Relaxed structures: Cu2ZnSiSe4

In Cu2ZnSiSe4, one Zn atom in 4 was replaced by Al, Ga or Au. All runs used one cell of 32 atoms, in which the atoms and the lattice relaxed.

Ga substituting for Zn in Cu2ZnSiSe4 (I-4), 1 in 4, relaxed in r2SCAN:
{"group": "I-4", "cell": {"a": 7.876, "c": 22.116}, "sites": [["Cu", "4e", 0, 0, 0.2512], ["Cu", "4f", 0, 0.5, 0.5031], ["Cu", "8g", 0.2485, 0.2501, 0.3754], ["Ga", "2d", 0, 0.5, 0.75], ["Se", "8g", 0.0049, 0.2578, 0.0622], ["Se", "8g", 0.0099, 0.7525, 0.3148], ["Se", "8g", 0.0105, 0.7635, 0.8176], ["Se", "8g", 0.0111, 0.2519, 0.5654], ["Si", "8g", 0.2439, 0.2525, 0.1232], ["Zn", "2a", 0, 0, 0], ["Zn", "2b", 0, 0, 0.5], ["Zn", "2c", 0, 0.5, 0.25]]}

Ga substituting for Zn in Cu2ZnSiSe4 (I-4), 1 in 4, relaxed in PBEsol:
{"group": "I-4", "cell": {"a": 7.831, "c": 21.926}, "sites": [["Cu", "4e", 0, 0, 0.2509], ["Cu", "4f", 0, 0.5, 0.5009], ["Cu", "8g", 0.2484, 0.2488, 0.375], ["Ga", "2d", 0, 0.5, 0.75], ["Se", "8g", 0.002, 0.2561, 0.0633], ["Se", "8g", 0.0055, 0.7596, 0.8156], ["Se", "8g", 0.0056, 0.754, 0.3142], ["Se", "8g", 0.0059, 0.2544, 0.5643], ["Si", "8g", 0.2467, 0.7474, 0.3765], ["Zn", "2a", 0, 0, 0], ["Zn", "2b", 0, 0, 0.5], ["Zn", "2c", 0, 0.5, 0.25]]}

Ga substituting for Zn in Cu2ZnSiSe4 (I-4), 1 in 4, relaxed in r2SCAN+D3(BJ)-ATM:
{"group": "I-4", "cell": {"a": 7.841, "c": 22.029}, "sites": [["Cu", "4e", 0, 0, 0.2513], ["Cu", "4f", 0, 0.5, 0.5032], ["Cu", "8g", 0.2485, 0.2499, 0.3754], ["Ga", "2d", 0, 0.5, 0.75], ["Se", "8g", 0.0043, 0.2579, 0.0621], ["Se", "8g", 0.0096, 0.7524, 0.3148], ["Se", "8g", 0.0102, 0.7636, 0.8175], ["Se", "8g", 0.0109, 0.2518, 0.5654], ["Si", "8g", 0.2436, 0.2524, 0.1232], ["Zn", "2a", 0, 0, 0], ["Zn", "2b", 0, 0, 0.5], ["Zn", "2c", 0, 0.5, 0.25]]}

Au substituting for Zn in Cu2ZnSiSe4 (I-4), 1 in 4, relaxed in r2SCAN:
{"group": "I-4", "cell": {"a": 7.849, "c": 22.13}, "sites": [["Au", "2d", 0, 0.5, 0.75], ["Cu", "4e", 0, 0, 0.2488], ["Cu", "4f", 0, 0.5, 0.503], ["Cu", "8g", 0.2475, 0.7476, 0.1234], ["Se", "8g", 0.0063, 0.7625, 0.8182], ["Se", "8g", 0.0085, 0.258, 0.0623], ["Se", "8g", 0.0099, 0.7538, 0.3145], ["Se", "8g", 0.0102, 0.2521, 0.5654], ["Si", "8g", 0.2459, 0.2496, 0.1245], ["Zn", "2a", 0, 0, 0], ["Zn", "2b", 0, 0, 0.5], ["Zn", "2c", 0, 0.5, 0.25]]}

Au substituting for Zn in Cu2ZnSiSe4 (I-4), 1 in 4, relaxed in PBEsol:
{"group": "I-4", "cell": {"a": 7.787, "c": 22.038}, "sites": [["Au", "2d", 0, 0.5, 0.75], ["Cu", "4e", 0, 0, 0.2492], ["Cu", "4f", 0, 0.5, 0.503], ["Cu", "8g", 0.2465, 0.2531, 0.3765], ["Se", "8g", 0.0028, 0.7628, 0.8175], ["Se", "8g", 0.0063, 0.259, 0.0621], ["Se", "8g", 0.007, 0.2531, 0.5653], ["Se", "8g", 0.0074, 0.7548, 0.3141], ["Si", "8g", 0.2463, 0.249, 0.1246], ["Zn", "2a", 0, 0, 0], ["Zn", "2b", 0, 0, 0.5], ["Zn", "2c", 0, 0.5, 0.25]]}

Au substituting for Zn in Cu2ZnSiSe4 (I-4), 1 in 4, relaxed in r2SCAN+D3(BJ)-ATM:
{"group": "I-4", "cell": {"a": 7.815, "c": 22.042}, "sites": [["Au", "2d", 0, 0.5, 0.75], ["Cu", "4e", 0, 0, 0.2489], ["Cu", "4f", 0, 0.5, 0.5031], ["Cu", "8g", 0.2472, 0.2526, 0.3767], ["Se", "8g", 0.0057, 0.7628, 0.8181], ["Se", "8g", 0.0082, 0.2582, 0.0622], ["Se", "8g", 0.0095, 0.7538, 0.3144], ["Se", "8g", 0.0098, 0.252, 0.5654], ["Si", "8g", 0.2459, 0.2496, 0.1245], ["Zn", "2a", 0, 0, 0], ["Zn", "2b", 0, 0, 0.5], ["Zn", "2c", 0, 0.5, 0.25]]}
